Relaxed structures: LuAg4

Films of LuAg4 were cut with (100), (110) or (101) faces. Each has the bulk's composition, and bare surfaces. The in-plane lattice was held at the bulk's, and all atoms relaxed.

The (100) surface of LuAg4 (I4/m), 9.9 Å film, relaxed in r2SCAN:
15
Lattice="4.1514 0 0 0 6.6952 0 0 0 22.2171" pbc="T T F"
Ag 2.076 0.493 6.598
Ag 0 5.454 7.227
Lu 2.076 3.351 7.607
Ag 0 1.379 8.356
Ag 2.076 5.955 9.151
Ag 0 3.954 9.749
Ag 2.076 2.05 10.405
Lu 0 0 11.109
Ag 2.076 4.645 11.813
Ag 0 2.741 12.468
Ag 2.076 0.74 13.066
Ag 0 5.316 13.861
Lu 2.076 3.344 14.61
Ag 0 1.241 14.99
Ag 2.076 6.202 15.619

The (100) surface of LuAg4 (I4/m), 9.9 Å film, relaxed in PBEsol:
15
Lattice="4.1141 0 0 0 6.6212 0 0 0 22.2171" pbc="T T F"
Ag 2.057 0.488 6.655
Ag 0 5.398 7.283
Lu 2.057 3.317 7.634
Ag 0 1.36 8.398
Ag 2.057 5.887 9.18
Ag 0 3.912 9.766
Ag 2.057 2.03 10.406
Lu 0 0 11.109
Ag 2.057 4.591 11.811
Ag 0 2.71 12.451
Ag 2.057 0.734 13.038
Ag 0 5.262 13.819
Lu 2.057 3.304 14.584
Ag 0 1.223 14.934
Ag 2.057 6.133 15.562

The (110) surface of LuAg4 (I4/m), 9.4 Å film, relaxed in r2SCAN:
10
Lattice="5.1693 0.0039 0 -1.6699 3.8007 0 0 0 21.44" pbc="T T F"
Ag 2.526 3.377 6.524
Ag 1.709 0.751 7.378
Lu -0.815 1.909 8.279
Ag 1.758 3.039 9.359
Ag 0.876 0.385 10.273
Ag 3.458 1.519 11.167
Ag 0.907 2.666 12.081
Lu 3.48 3.796 13.161
Ag 2.625 1.153 14.062
Ag 0.139 2.328 14.916

The (110) surface of LuAg4 (I4/m), 9.4 Å film, relaxed in PBEsol:
10
Lattice="5.1138 -0.0001 0 -1.6549 3.7666 0 0 0 21.44" pbc="T T F"
Ag 2.493 3.342 6.571
Ag 1.694 0.744 7.424
Lu -0.808 1.892 8.306
Ag 1.737 3.01 9.374
Ag 0.867 0.381 10.279
Ag 3.419 1.502 11.161
Ag 0.894 2.64 12.066
Lu 3.439 3.758 13.134
Ag 2.592 1.139 14.016
Ag 0.139 2.308 14.869

The (101) surface of LuAg4 (I4/m), 10.5 Å film, relaxed in r2SCAN:
15
Lattice="5.1693 0.0015 0 -0.8349 5.1014 0 0 0 22.8031" pbc="T T F"
Ag 1.721 1.141 6.563
Ag 4.268 0.047 7.186
Lu 0.763 3.653 7.835
Ag 3.354 2.437 8.507
Ag 0.718 1.08 9.338
Ag 2.509 4.881 9.947
Ag -0.059 3.604 10.685
Lu 2.51 2.26 11.402
Ag -0.091 0.915 12.118
Ag 1.675 4.742 12.856
Ag 4.302 3.441 13.465
Ag 1.665 2.083 14.297
Lu 4.256 0.868 14.968
Ag 0.752 4.474 15.617
Ag 3.298 3.38 16.24

The (101) surface of LuAg4 (I4/m), 10.5 Å film, relaxed in PBEsol:
15
Lattice="5.1138 0 0 -0.8274 5.0465 0 0 0 22.8031" pbc="T T F"
Ag 1.693 1.14 6.615
Ag 4.213 0.051 7.242
Lu 0.75 3.62 7.861
Ag 3.314 2.409 8.541
Ag 0.709 1.071 9.359
Ag 2.479 4.83 9.964
Ag -0.063 3.567 10.69
Lu 2.482 2.235 11.402
Ag -0.087 0.904 12.113
Ag 1.658 4.687 12.839
Ag 4.256 3.399 13.444
Ag 1.65 2.061 14.262
Lu 4.214 0.851 14.943
Ag 0.751 4.419 15.561
Ag 3.271 3.331 16.189
